SnGe10Si (Pm)

The starting structure is that of Ge (Fd-3m), with 1/12 of the Ge replaced by Si and 1/12 of the Ge replaced by Sn in one ordered arrangement.

Method
r2SCAN: meta-GGA DFT (VASP), gave the structure
LDA: plane-wave DFT (GPAW), relaxed for itself
PET-OMAD-S: machine-learned potential, relaxed for itself
LAK: meta-GGA DFT (VASP), at the r2SCAN geometry

Computing times, on virtual CPUs of a shared server
Method | k-points | One run
r2SCAN (VASP) | 5×8×4 | not given
r2SCAN (GPAW) | 5×8×4 | 3.6 min on 8 CPUs
LDA (GPAW) | 5×8×4 | 2.7 min on 4 CPUs
LAK (VASP) | 5×8×4 | not given
PET-OMAD-S | n/a | under 1 s on 1 CPU
One run is the wall time to compute the 12-atom cell from scratch, at fixed geometry with those k-points, plus any analysis of its bands, orbitals and charges, which differs between methods.

The density of states is a broadened average over interpolated bands, and can be 20% or more from the value at the Fermi level itself.

Structure
The crystal is monoclinic (Pm). Its primitive cell in POSCAR format:
SnGe10Si
1.0
-0.003 0 -7.0189
0 4.0494 0
9.924 0 -0.0003
Si Ge Sn
1 10 1
Direct
0.8362 0.5 0.5825
0.9997 0 0.0026
0.671 0 0.9083
0.6732 0 0.6594
0.3302 0 0.5896
0.3196 0 0.343
0.9992 0 0.2529
0.5011 0.5 0.9852
0.1633 0.5 0.917
0.1595 0.5 0.6696
0.8462 0.5 0.3408
0.5008 0.5 0.249

Properties
Property | Method and value
Band gap (eV) | r2SCAN gives 0.06, LDA gives 0.00, LAK gives 0.38
Formation energy (eV/atom) | r2SCAN gives 0.030, LDA gives 0.026, PET-OMAD-S gives 0.026
Volume per atom (Å³) | r2SCAN gives 23.50, LDA gives 22.93, PET-OMAD-S gives 23.43
Bulk modulus (GPa) | PET-OMAD-S gives 62
Density of states within 0.4 eV of E_F (states/eV per atom) | LDA gives 0.06

The r2SCAN gap is so narrow that the bands may be crossed or inverted.

Stability
At 0 K, PET-OMAD-S finds no imaginary vibration in a supercell of 24 atoms. In r2SCAN it is unstable against its elements.